Computed properties of Sr2Au (Fm-3m)

Sr2Au was derived from Sr2Ir (Fm-3m) by replacing Ir by Au.

r2SCAN: meta-GGA DFT (VASP), gave the structure
PBEsol: plane-wave DFT (Quantum ESPRESSO), relaxed for itself

Computing times, on virtual CPUs of a shared Intel Xeon server
Method | k-points | One run
r2SCAN (VASP) | 9×9×9 | not given
PBEsol (Quantum ESPRESSO) | 9×9×9 | 1.8 min on 1 CPU
MS2 (GPAW) | 9×9×9 | not given
HSE06 (VASP) | 8×8×8 | not given
One run is the wall time to compute the 3-atom cell from scratch, at fixed geometry with those k-points, plus any analysis of its bands, orbitals and charges, which differs between methods. HSE06 (VASP) takes its exact exchange from every second k-point along each axis.

The thermal expansion is from quasi-harmonic theory to first order, for the perfect crystal. Against 74 measured crystals, r2SCAN's mean coefficient was typically 10% off, and one time in ten 30% or more. PBEsol's was no worse, at 9% and 21%. The phonons were computed in supercells, with k-meshes of their own and a smearing of 0.3 eV. The heat capacity is that of harmonic phonons and any free electrons at the static lattice, with the work of expansion. Against 65 measured crystals, the heat capacity in r2SCAN or PBEsol was typically 1.5% off, and one time in ten 5% or more.

The crystal is cubic (Fm-3m). Its primitive cell in JSON:
{"lattice_angstrom": [[0.0, 3.8163, 3.8163], [3.8163, 0.0, 3.8163], [3.8163, 3.8163, 0.0]], "species": ["Sr", "Sr", "Au"], "fractional": [[0.25, 0.25, 0.25], [0.75, 0.75, 0.75], [0.0, 0.0, 0.0]]}

At 0 K, r2SCAN finds no imaginary vibration at the zone centre, though local-orbital LDA in the program SIESTA finds almost no stiffness against one strain.

Method | Formation energy (eV/atom) | Volume per atom (Å³) | Mean linear thermal expansion coefficient at 300 K (10⁻⁶/K) | Heat capacity at constant pressure at 300 K (J/(K·mol of atoms))
r2SCAN | −0.534 | 37.05 | 24.1 | 26.2
PBEsol | −0.466 | 35.70 | 23.4 | 26.1

It has no band gap in r2SCAN, and the states at the Fermi level are mainly Sr d and Au p. It has none in HSE06 either. N12 in the program VASP disagrees on the formation energy, giving −0.294 eV/atom. Local-orbital LDA in the program SIESTA disagrees on the volume per atom, giving 32.79 Å³.